Relaxed structures: LiBiTiSnO6

A uniaxial stress strained LiBiTiSnO6 along [11-20]. Positive strain is tensile. The atoms and the rest of the lattice relaxed, so that the only stress is the imposed one.

LiBiTiSnO6 (R3), relaxed in r2SCAN:
{"group": "R3", "cell": {"a": 5.47, "c": 27.668}, "sites": [["Bi", "3a", 0, 0, 0.3946], ["Bi", "3a", 0, 0, 0.8881], ["Li", "3a", 0, 0, 0.1494], ["Li", "3a", 0, 0, 0.652], ["O", "9b", 0.0064, 0.4314, 0.8731], ["O", "9b", 0.01, 0.5902, 0.6189], ["O", "9b", 0.0199, 0.4273, 0.3718], ["O", "9b", 0.0247, 0.6159, 0.1238], ["Sn", "3a", 0, 0, 0.0021], ["Sn", "3a", 0, 0, 0.7558], ["Ti", "3a", 0, 0, 0.2542], ["Ti", "3a", 0, 0, 0.507]]}

LiBiTiSnO6 (R3), relaxed in PBEsol:
{"group": "R3", "cell": {"a": 5.459, "c": 27.633}, "sites": [["Bi", "3a", 0, 0, 0.1122], ["Bi", "3a", 0, 0, 0.6055], ["Li", "3a", 0, 0, 0.3487], ["Li", "3a", 0, 0, 0.8509], ["O", "9b", 0.0718, 0.7133, 0.209], ["O", "9b", 0.0826, 0.7403, 0.7146], ["O", "9b", 0.0917, 0.3551, 0.9618], ["O", "9b", 0.0977, 0.3398, 0.4601], ["Sn", "3a", 0, 0, 0.2436], ["Sn", "3a", 0, 0, 0.9982], ["Ti", "3a", 0, 0, 0.4929], ["Ti", "3a", 0, 0, 0.7459]]}

LiBiTiSnO6 (R3), +0.75% uniaxial strain along [11-20], relaxed in r2SCAN:
20
Lattice="2.7762 4.735 -0.0273 2.7357 -4.7115 -0.0274 -2.6576 1.5625 -9.2022" pbc="T T T"
Sn 2.851 1.594 -9.197
O 0.554 -1.477 -8.169
O -1.417 0.346 -8.157
O 1.178 1.138 -8.173
Bi 0.136 3.155 -7.531
Sn 0.099 -0.014 -6.769
O 1.861 -0.34 -5.816
O -0.423 1.699 -5.814
O 1.679 3.41 -5.82
Li 2.667 1.603 -5.103
Ti 2.724 -1.592 -4.451
O 1.198 -2.044 -3.563
O 3.183 0.036 -3.516
O 1.272 2.018 -3.52
Bi -0.085 -0.025 -3.094
Ti 2.717 1.534 -2.216
O 4.454 1.191 -1.389
O 2.356 3.231 -1.377
O 1.626 0.386 -1.281
Li 2.688 -1.552 -0.434

LiBiTiSnO6 (R3), +0.75% uniaxial strain along [11-20], relaxed in PBEsol:
20
Lattice="2.7544 4.7143 -0.0141 2.7453 -4.709 -0.0053 -2.7159 1.5764 -9.1926" pbc="T T T"
Sn 2.779 1.581 -9.158
O 0.51 -1.459 -8.147
O -1.481 0.338 -8.145
O 1.088 1.15 -8.147
Bi 0.043 3.156 -7.516
Sn 0.036 -0.001 -6.725
O 1.806 -0.324 -5.773
O -0.543 1.699 -5.771
O 1.598 3.377 -5.78
Li 2.72 1.572 -5.094
Ti 2.744 -1.58 -4.411
O 1.171 -2.018 -3.509
O 3.163 0.044 -3.504
O 1.224 2.008 -3.508
Bi -0.019 -0.014 -3.096
Ti 2.746 1.543 -2.199
O 1.592 0.36 -1.314
O 4.413 1.191 -1.339
O 2.289 3.197 -1.348
Li 2.718 -1.569 -0.43

LiBiTiSnO6 (R3), +1.5% uniaxial strain along [11-20], relaxed in r2SCAN:
20
Lattice="2.8074 4.7318 -0.043 2.7457 -4.6956 -0.0424 -2.6245 1.5537 -9.1917" pbc="T T T"
Sn 2.927 1.602 -9.214
O 0.615 -1.469 -8.18
O -1.366 0.345 -8.158
O 1.253 1.147 -8.179
Bi 0.214 3.154 -7.535
Sn 0.157 -0.022 -6.78
O 1.92 -0.334 -5.825
O -0.335 1.7 -5.826
O 1.755 3.421 -5.839
Li 2.634 1.618 -5.107
Ti 2.727 -1.594 -4.47
O 1.226 -2.056 -3.595
O 3.214 0.03 -3.515
O 1.312 2.017 -3.524
Bi -0.128 -0.028 -3.092
Ti 2.717 1.517 -2.231
O 4.506 1.196 -1.425
O 2.415 3.237 -1.4
O 1.658 0.399 -1.264
Li 2.674 -1.535 -0.451

LiBiTiSnO6 (R3), +1.5% uniaxial strain along [11-20], relaxed in PBEsol:
20
Lattice="2.7904 4.7103 -0.0317 2.7502 -4.6867 -0.0272 -2.6657 1.5587 -9.1746" pbc="T T T"
Sn 2.866 1.586 -9.176
O 0.586 -1.458 -8.155
O 1.176 1.148 -8.154
O -1.416 0.328 -8.143
Bi 0.139 3.146 -7.515
Sn 0.105 -0.018 -6.734
O 1.883 -0.317 -5.786
O -0.437 1.695 -5.78
O 1.693 3.38 -5.792
Li 2.675 1.589 -5.096
Ti 2.743 -1.579 -4.433
O 1.21 -2.013 -3.542
O 3.209 0.049 -3.511
O 1.278 2.004 -3.511
Bi -0.066 -0.017 -3.094
Ti 2.74 1.517 -2.216
O 4.476 1.203 -1.387
O 2.36 3.206 -1.378
O 1.635 0.372 -1.291
Li 2.687 -1.55 -0.453

LiBiTiSnO6 (R3), +2.25% uniaxial strain along [11-20], relaxed in r2SCAN:
20
Lattice="2.8374 4.7296 -0.0603 2.7569 -4.6825 -0.054 -2.5927 1.5513 -9.186" pbc="T T T"
Sn 3.002 1.615 -9.233
O 0.676 -1.452 -8.198
O -1.316 0.352 -8.162
O 1.328 1.165 -8.185
Bi 0.29 3.163 -7.539
Sn 0.217 -0.021 -6.796
O 1.831 3.439 -5.867
O 1.977 -0.327 -5.832
O -0.251 1.707 -5.841
Li 2.626 1.637 -5.118
Ti 2.733 -1.595 -4.484
O 1.246 -2.074 -3.627
O 3.238 0.019 -3.51
O 1.347 2.023 -3.528
Bi -0.162 -0.032 -3.088
Ti 2.721 1.506 -2.244
O 4.551 1.201 -1.454
O 2.47 3.241 -1.419
O 1.679 0.409 -1.258
Li 2.657 -1.534 -0.472

LiBiTiSnO6 (R3), +2.25% uniaxial strain along [11-20], relaxed in PBEsol:
20
Lattice="2.8221 4.707 -0.0483 2.7596 -4.6707 -0.0406 -2.6313 1.5523 -9.1665" pbc="T T T"
Sn 2.941 1.595 -9.194
O 0.651 -1.448 -8.168
O 1.25 1.159 -8.162
O -1.364 0.328 -8.146
Bi 0.216 3.149 -7.518
Sn 0.164 -0.023 -6.748
O 1.943 -0.309 -5.797
O -0.349 1.698 -5.793
O 1.77 3.394 -5.813
Li 2.65 1.603 -5.101
Ti 2.749 -1.579 -4.449
O 1.235 -2.017 -3.571
O 3.242 0.047 -3.513
O 1.315 2.005 -3.514
Bi -0.099 -0.019 -3.092
Ti 2.743 1.501 -2.23
O 4.526 1.211 -1.42
O 2.418 3.211 -1.4
O 1.662 0.382 -1.281
Li 2.668 -1.543 -0.473

LiBiTiSnO6 (R3), +2.25% uniaxial strain along [11-20], other dimensions held, relaxed in r2SCAN:
20
Lattice="2.7969 4.7377 0 2.7969 -4.7377 0 -2.7969 1.5792 -9.2237" pbc="T T T"
Sn 2.807 1.584 -9.153
O 0.479 -1.465 -8.184
O -1.516 0.375 -8.16
O 1.113 1.15 -8.152
Bi 0.04 3.183 -7.511
Sn 0.031 -0.01 -6.768
O 1.796 -0.362 -5.8
O -0.482 1.706 -5.803
O 1.585 3.431 -5.829
Li 2.614 1.524 -5.076
Ti 2.76 -1.616 -4.403
O 1.198 -2.035 -3.517
O 3.199 0.046 -3.513
O 1.234 2.038 -3.516
Bi -0.077 -0.042 -3.08
Ti 2.779 1.518 -2.193
O 1.589 0.394 -1.313
O 4.455 1.128 -1.334
O 2.378 3.219 -1.344
Li 2.784 -1.555 -0.379

LiBiTiSnO6 (R3), +2.25% uniaxial strain along [11-20], other dimensions held, relaxed in PBEsol:
20
Lattice="2.7908 4.7274 0 2.7908 -4.7274 0 -2.7908 1.5758 -9.2109" pbc="T T T"
Sn 2.796 1.575 -9.146
O 0.495 -1.462 -8.172
O -1.519 0.347 -8.158
O 1.085 1.154 -8.151
Bi 0.022 3.17 -7.507
Sn 0.021 -0.011 -6.739
O 1.797 -0.345 -5.779
O -0.526 1.703 -5.781
O 1.579 3.399 -5.801
Li 2.66 1.537 -5.079
Ti 2.77 -1.599 -4.395
O 1.186 -2.024 -3.507
O 3.194 0.047 -3.509
O 1.222 2.023 -3.509
Bi -0.034 -0.026 -3.085
Ti 2.791 1.527 -2.194
O 1.585 0.38 -1.327
O 4.444 1.146 -1.327
O 2.353 3.2 -1.34
Li 2.779 -1.556 -0.391
